Relaxed structures: Ga2Al3N4P

In Ga2Al3N4P, every Ga atom was replaced by B or In. Each began in the structure of Ga2Al3N4P, and the atoms and the lattice relaxed within its symmetry.

Ga2Al3N4P (I-4m2), relaxed in PBEsol (VASP):
{"group": "I-4m2", "cell": {"a": 3.297, "c": 22.478}, "sites": [["Al", "2a", 0, 0, 0], ["Al", "4e", 0, 0, 0.4112], ["Ga", "4e", 0, 0, 0.182], ["N", "4f", 0, 0.5, 0.1326], ["N", "4f", 0, 0.5, 0.5445], ["P", "2d", 0, 0.5, 0.75]]}

B2Al3N4P (I-4m2), relaxed in PBEsol (VASP):
{"group": "I-4m2", "cell": {"a": 3.014, "c": 21.517}, "sites": [["Al", "2a", 0, 0, 0], ["Al", "4e", 0, 0, 0.3958], ["B", "4e", 0, 0, 0.195], ["N", "4f", 0, 0.5, 0.156], ["N", "4f", 0, 0.5, 0.5522], ["P", "2d", 0, 0.5, 0.75]]}

In2Al3N4P (I-4m2), relaxed in PBEsol (VASP):
{"group": "I-4m2", "cell": {"a": 3.409, "c": 23.535}, "sites": [["Al", "2a", 0, 0, 0], ["Al", "4e", 0, 0, 0.4205], ["In", "4e", 0, 0, 0.1754], ["N", "4f", 0, 0.5, 0.119], ["N", "4f", 0, 0.5, 0.5397], ["P", "2d", 0, 0.5, 0.75]]}

In2Al3N4P (I-4m2), held on the lattice of Ga2Al3N4P, relaxed in r2SCAN (VASP):
{"group": "I-4m2", "cell": {"a": 3.293, "c": 22.524}, "sites": [["Al", "2a", 0, 0, 0], ["Al", "4e", 0, 0, 0.4212], ["In", "4e", 0, 0, 0.1754], ["N", "4f", 0, 0.5, 0.1179], ["N", "4f", 0, 0.5, 0.5394], ["P", "2d", 0, 0.5, 0.75]]}

In2Al3N4P (I-4m2), held on the lattice of Ga2Al3N4P, relaxed in PBEsol (VASP):
{"group": "I-4m2", "cell": {"a": 3.297, "c": 22.478}, "sites": [["Al", "2a", 0, 0, 0], ["Al", "4e", 0, 0, 0.4212], ["In", "4e", 0, 0, 0.175], ["N", "4f", 0, 0.5, 0.118], ["N", "4f", 0, 0.5, 0.5394], ["P", "2d", 0, 0.5, 0.75]]}
